Relaxed structures: AgAlOSe

In AgAlOSe, every Ag atom was replaced by Na, Cu or Au. Each began in the structure of AgAlOSe, and the atoms and the lattice relaxed within its symmetry.

AgAlOSe (Pmm2), unstable to distortion according to a learned potential, relaxed in PBE+D3(BJ) (VASP):
{"group": "Pmm2", "cell": {"a": 2.906, "b": 5.195, "c": 6.313}, "sites": [["Ag", "1c", 0.5, 0, 0.2889], ["Al", "1b", 0, 0.5, 0.0048], ["O", "1d", 0.5, 0.5, 0.8587], ["Se", "1d", 0.5, 0.5, 0.3476]]}

NaAlOSe (Pmm2), held on the lattice of AgAlOSe, relaxed in PBE+D3(BJ) (VASP):
{"group": "Pmm2", "cell": {"a": 2.906, "b": 5.195, "c": 6.312}, "sites": [["Al", "1b", 0, 0.5, 0.9329], ["Na", "1c", 0.5, 0, 0.5279], ["O", "1d", 0.5, 0.5, 0.7754], ["Se", "1d", 0.5, 0.5, 0.2637]]}
